Relaxed structures: CsGeSbBr6

Films of CsGeSbBr6 with (11-20) faces were cut to different thicknesses. Each has the bulk's composition, and bare surfaces. The in-plane lattice was held at the bulk's, and all atoms relaxed.

CsGeSbBr6 (P312), relaxed in PBEsol:
{"group": "P312", "cell": {"a": 7.166, "c": 8.091}, "sites": [["Br", "6l", 0.0016, 0.371, 0.2975], ["Cs", "1a", 0, 0, 0], ["Ge", "1d", "1/3", "2/3", 0.5], ["Sb", "1f", "2/3", "1/3", 0.5]]}

The (11-20) surface of CsGeSbBr6 (P312), 3.6 Å film, relaxed in PBEsol:
9
Lattice="8.0801 0 0 0 12.4146 0 0 0 15.6762" pbc="T T F"
Br 4.837 12.201 5.916
Br 2.01 8.988 6.954
Br 2.321 3.598 7.072
Ge 4.04 2.019 7.838
Cs 0 6.192 7.838
Sb 4.04 10.496 7.838
Br 5.759 3.598 8.605
Br 6.07 8.988 8.722
Br 3.243 12.201 9.76

The (11-20) surface of CsGeSbBr6 (P312), 7.2 Å film, relaxed in PBEsol:
18
Lattice="8.0801 0 0 0 12.4146 0 0 0 19.2612" pbc="T T F"
Br 1.751 3.328 6.522
Br 5.757 12.173 7.333
Br 2.018 12.318 7.373
Ge 3.371 2.164 7.919
Sb 3.85 10.412 8.074
Br 4.157 5.097 8.777
Br 1.781 8.79 8.934
Cs 0.261 5.417 9.072
Br 5.955 8.581 9.086
Br 2.125 2.373 10.175
Cs 7.819 11.625 10.189
Br 6.299 2.582 10.327
Br 3.924 11.304 10.484
Sb 4.23 4.205 11.187
Ge 4.709 8.372 11.342
Br 2.323 5.966 11.928
Br 6.062 6.111 11.888
Br 6.33 9.536 12.739

The (11-20) surface of CsGeSbBr6 (P312), 7.2 Å film, relaxed in r2SCAN:
18
Lattice="8.2543 0 0 0 12.5169 0 0 0 19.2612" pbc="T T F"
Br 1.688 3.34 6.473
Br 5.942 12.117 7.204
Br 2.14 12.357 7.241
Ge 3.346 2.174 7.791
Sb 3.977 10.483 8.06
Br 4.183 5.259 8.862
Br 1.841 8.93 8.987
Cs 0.231 5.551 9.103
Br 6.106 8.633 9.208
Br 2.149 2.375 10.053
Cs 8.023 11.809 10.158
Br 6.413 2.671 10.274
Br 4.072 11.517 10.399
Sb 4.277 4.224 11.201
Ge 4.909 8.432 11.47
Br 6.114 6.099 12.02
Br 2.313 5.859 12.057
Br 6.566 9.598 12.788

The (11-20) surface of CsGeSbBr6 (P312), 10.8 Å film, relaxed in PBEsol:
27
Lattice="8.0801 0 0 0 12.4146 0 0 0 22.8461" pbc="T T F"
Br 2.051 3.615 6.507
Br 2.154 8.695 6.484
Br 1.75 12.413 7.398
Ge 3.385 2.109 7.94
Cs 0.062 6.199 7.895
Sb 3.548 10.412 8.002
Br 5.326 4.096 8.98
Br 5.324 8.379 8.995
Br 4.915 12.291 9.546
Br 2.016 9.809 10.033
Br 2.007 2.621 10.078
Br 2.352 6.252 10.705
Cs 0 0.018 11.423
Sb 4.04 4.187 11.423
Ge 4.04 8.23 11.423
Br 5.728 6.252 12.141
Br 6.073 2.621 12.768
Br 6.064 9.809 12.813
Br 3.165 12.291 13.3
Br 2.754 4.096 13.866
Br 2.757 8.379 13.851
Sb 4.532 10.412 14.844
Ge 4.695 2.109 14.907
Cs 8.018 6.199 14.951
Br 6.33 12.413 15.448
Br 6.029 3.615 16.34
Br 5.926 8.695 16.362

The (11-20) surface of CsGeSbBr6 (P312), 10.8 Å film, relaxed in r2SCAN:
27
Lattice="8.2543 0 0 0 12.5169 0 0 0 22.8461" pbc="T T F"
Br 2.138 8.794 6.373
Br 2.083 3.662 6.455
Br 1.726 0.045 7.385
Ge 3.353 2.121 7.866
Cs 0.023 6.309 7.9
Sb 3.547 10.477 7.958
Br 5.28 8.386 8.891
Br 5.479 4.143 9.014
Br 4.936 12.242 9.604
Br 1.955 9.851 9.928
Br 2.043 2.696 10.039
Br 2.459 6.344 10.711
Cs 0 0.04 11.423
Sb 4.127 4.23 11.423
Ge 4.127 8.31 11.423
Br 5.796 6.344 12.135
Br 6.211 2.696 12.807
Br 6.3 9.851 12.918
Br 3.319 12.242 13.242
Br 2.775 4.143 13.832
Br 2.974 8.386 13.956
Cs 8.231 6.309 14.946
Sb 4.707 10.477 14.889
Ge 4.901 2.121 14.98
Br 6.529 0.045 15.461
Br 6.171 3.662 16.391
Br 6.116 8.794 16.473
